Relaxed structures: HfZr4Se10

Films of HfZr4Se10 were cut with (0001) or (10-11) faces. Each has the bulk's composition, and bare surfaces. Indices refer to the conventional cell of the ordered crystal (R-3m). On the hexagonal axes of the simpler crystal in which Zr and Hf aren't told apart, (0001) is of the type {0001}. The in-plane lattice was held at the bulk's, and all atoms relaxed.

The (0001) surface of HfZr4Se10 (R-3m), 15.0 Å film, relaxed in PBEsol:
15
Lattice="4.9485 0 0 -2.4743 4.2856 0 0 0 25.5945" pbc="T T F"
Se 0 2.857 6.154
Zr 0 0 6.915
Se 2.474 1.429 7.178
Se 0 0 9.474
Zr 2.474 1.429 9.811
Se 0 2.857 10.157
Se 2.474 1.429 12.513
Hf 0 2.857 12.797
Se 0 0 13.082
Se 0 2.857 15.437
Zr 0 0 15.784
Se 2.474 1.429 16.12
Se 0 0 18.416
Zr 2.474 1.429 18.679
Se 0 2.857 19.44

The (10-11) surface of HfZr4Se10 (R-3m), 8.5 Å film, relaxed in PBEsol:
30
Lattice="4.9485 0 0 -2.4743 15.0382 0 0 0 21.1902" pbc="T T F"
Se 2.474 10.92 6.506
Se 0 0.649 7.003
Se 0 4.377 7.048
Se 0 8.798 7.26
Se 0 12.91 7.814
Zr 2.474 13.187 7.795
Se 2.474 2.752 7.955
Zr 0 6.455 8.421
Zr 2.474 9.408 8.559
Hf 2.474 0.322 8.774
Se 2.474 6.766 8.992
Zr 0 2.722 9.187
Se 2.474 14.975 9.947
Se 2.474 11.661 10.092
Se 0 8.934 10.481
Se 0 4.882 10.709
Se 2.474 2.156 11.098
Se 0 13.879 11.243
Zr 0 11.094 12.004
Se 2.474 7.05 12.199
Hf 2.474 13.494 12.417
Zr 2.474 4.408 12.631
Zr 0 7.361 12.769
Se 2.474 11.065 13.235
Zr 2.474 0.629 13.395
Se 0 0.906 13.376
Se 0 5.018 13.93
Se 0 9.44 14.142
Se 0 13.167 14.187
Se 2.474 2.897 14.684
